Relaxed structures: La2Co2Si

In La2Co2Si, one Co atom in 14 was replaced by Al or Mn. All runs used one cell of 35 atoms, in which the atoms and the lattice relaxed.

La2Co2Si (R-3m), relaxed in r2SCAN (our DFT code):
{"group": "R-3m", "cell": {"a": 3.925, "c": 26.174}, "sites": [["Co", "6c", 0, 0, 0.3114], ["La", "6c", 0, 0, 0.4228], ["Si", "3a", 0, 0, 0]]}

Al substituting for Co in La2Co2Si (R-3m), 1 in 14, relaxed in r2SCAN (our DFT code):
{"group": "R3", "cell": {"a": 10.441, "c": 26.056}, "sites": [["Al", "3a", 0, 0, 0.5941], ["Co", "3a", 0, 0, 0.9746], ["Co", "9b", 0.0465, 0.8126, 0.6384], ["Co", "9b", 0.0492, 0.8083, 0.2633], ["Co", "9b", 0.1433, 0.426, 0.5961], ["Co", "9b", 0.1488, 0.4296, 0.976], ["La", "3a", 0, 0, 0.7099], ["La", "3a", 0, 0, 0.8632], ["La", "9b", 0.0448, 0.8091, 0.3756], ["La", "9b", 0.0542, 0.7882, 0.5253], ["La", "9b", 0.1352, 0.4341, 0.8639], ["La", "9b", 0.1456, 0.4319, 0.7088], ["Si", "3a", 0, 0, 0.285], ["Si", "9b", 0.0489, 0.8114, 0.9517], ["Si", "9b", 0.1347, 0.419, 0.292]]}

Al substituting for Co in La2Co2Si (R-3m), 1 in 14, relaxed in PBEsol (our DFT code):
{"group": "R3", "cell": {"a": 10.369, "c": 25.569}, "sites": [["Al", "3a", 0, 0, 0.1219], ["Co", "3a", 0, 0, 0.7385], ["Co", "9b", 0.0501, 0.2403, 0.7856], ["Co", "9b", 0.0526, 0.2368, 0.4039], ["Co", "9b", 0.1418, 0.7157, 0.1186], ["Co", "9b", 0.1464, 0.714, 0.7417], ["La", "3a", 0, 0, 0.0043], ["La", "3a", 0, 0, 0.8513], ["La", "9b", 0.0345, 0.2331, 0.5175], ["La", "9b", 0.0488, 0.2357, 0.6717], ["La", "9b", 0.1199, 0.7206, 0.856], ["La", "9b", 0.1412, 0.71, 0.005], ["Si", "3a", 0, 0, 0.4296], ["Si", "9b", 0.0496, 0.2478, 0.0891], ["Si", "9b", 0.1447, 0.7156, 0.4289]]}

Al substituting for Co in La2Co2Si (R-3m), 1 in 14, relaxed in vdW-DF3-opt1 (Quantum ESPRESSO):
{"group": "R3", "cell": {"a": 10.37, "c": 25.533}, "sites": [["Al", "3a", 0, 0, 0.878], ["Co", "3a", 0, 0, 0.2617], ["Co", "9b", 0.0471, 0.8129, 0.9252], ["Co", "9b", 0.0491, 0.8084, 0.5478], ["Co", "9b", 0.1431, 0.4262, 0.8807], ["Co", "9b", 0.1495, 0.4301, 0.263], ["La", "3a", 0, 0, 0.1472], ["La", "3a", 0, 0, 0.997], ["La", "9b", 0.044, 0.8084, 0.6633], ["La", "9b", 0.0534, 0.7874, 0.8091], ["La", "9b", 0.1343, 0.4335, 0.1477], ["La", "9b", 0.1466, 0.4309, 0.9964], ["Si", "3a", 0, 0, 0.5703], ["Si", "9b", 0.0488, 0.8113, 0.2376], ["Si", "9b", 0.1347, 0.4185, 0.5778]]}

Al substituting for Co in La2Co2Si (R-3m), 1 in 14, relaxed in r2SCAN+rVV10 (our DFT code):
{"group": "R3", "cell": {"a": 10.385, "c": 25.674}, "sites": [["Al", "3a", 0, 0, 0.5495], ["Co", "3a", 0, 0, 0.1679], ["Co", "9b", 0.0507, 0.2409, 0.2139], ["Co", "9b", 0.0527, 0.2368, 0.8331], ["Co", "9b", 0.1417, 0.7161, 0.5466], ["Co", "9b", 0.1458, 0.7134, 0.1707], ["La", "3a", 0, 0, 0.2813], ["La", "3a", 0, 0, 0.4316], ["La", "9b", 0.0332, 0.2323, 0.9472], ["La", "9b", 0.0478, 0.235, 0.099], ["La", "9b", 0.121, 0.721, 0.2862], ["La", "9b", 0.1424, 0.7109, 0.4321], ["Si", "3a", 0, 0, 0.858], ["Si", "9b", 0.0491, 0.2477, 0.5172], ["Si", "9b", 0.1448, 0.7156, 0.8578]]}

Mn substituting for Co in La2Co2Si (R-3m), 1 in 14, spin-polarized, relaxed in r2SCAN (our DFT code):
{"group": "R3", "cell": {"a": 10.523, "c": 25.469}, "sites": [["Co", "3a", 0, 0, 0.9752], ["Co", "9b", 0.0467, 0.8134, 0.6379], ["Co", "9b", 0.0479, 0.8091, 0.2632], ["Co", "9b", 0.1443, 0.4299, 0.5973], ["Co", "9b", 0.1464, 0.4287, 0.9747], ["La", "3a", 0, 0, 0.7128], ["La", "3a", 0, 0, 0.8629], ["La", "9b", 0.048, 0.8119, 0.3758], ["La", "9b", 0.0501, 0.7984, 0.5267], ["La", "9b", 0.1393, 0.4299, 0.8624], ["La", "9b", 0.142, 0.4317, 0.7094], ["Mn", "3a", 0, 0, 0.6009], ["Si", "3a", 0, 0, 0.2847], ["Si", "9b", 0.0475, 0.8095, 0.952], ["Si", "9b", 0.135, 0.4195, 0.2882]]}

Mn substituting for Co in La2Co2Si (R-3m), 1 in 14, spin-polarized, relaxed in PBEsol (our DFT code):
{"group": "R3", "cell": {"a": 10.339, "c": 25.71}, "sites": [["Co", "3a", 0, 0, 0.7382], ["Co", "9b", 0.0462, 0.2356, 0.7845], ["Co", "9b", 0.0501, 0.2381, 0.4052], ["Co", "9b", 0.1425, 0.713, 0.1181], ["Co", "9b", 0.1468, 0.7139, 0.7409], ["La", "3a", 0, 0, 0.0037], ["La", "3a", 0, 0, 0.8514], ["La", "9b", 0.0452, 0.237, 0.6722], ["La", "9b", 0.0495, 0.2393, 0.5182], ["La", "9b", 0.1411, 0.7154, 0.8529], ["La", "9b", 0.1428, 0.7145, 0.0055], ["Mn", "3a", 0, 0, 0.1148], ["Si", "3a", 0, 0, 0.429], ["Si", "9b", 0.0491, 0.2453, 0.095], ["Si", "9b", 0.1415, 0.7128, 0.4284]]}

Mn substituting for Co in La2Co2Si (R-3m), 1 in 14, spin-polarized, relaxed in r2SCAN+rVV10 (our DFT code):
{"group": "R3", "cell": {"a": 10.466, "c": 25.13}, "sites": [["Co", "3a", 0, 0, 0.8327], ["Co", "9b", 0.0467, 0.8131, 0.4955], ["Co", "9b", 0.0479, 0.8091, 0.1201], ["Co", "9b", 0.1443, 0.4299, 0.4541], ["Co", "9b", 0.1464, 0.4289, 0.8322], ["La", "3a", 0, 0, 0.5713], ["La", "3a", 0, 0, 0.7184], ["La", "9b", 0.0479, 0.8118, 0.2345], ["La", "9b", 0.05, 0.7986, 0.3822], ["La", "9b", 0.139, 0.4299, 0.7179], ["La", "9b", 0.1421, 0.4314, 0.5682], ["Mn", "3a", 0, 0, 0.4574], ["Si", "3a", 0, 0, 0.1417], ["Si", "9b", 0.0475, 0.8095, 0.8092], ["Si", "9b", 0.1351, 0.4197, 0.1454]]}
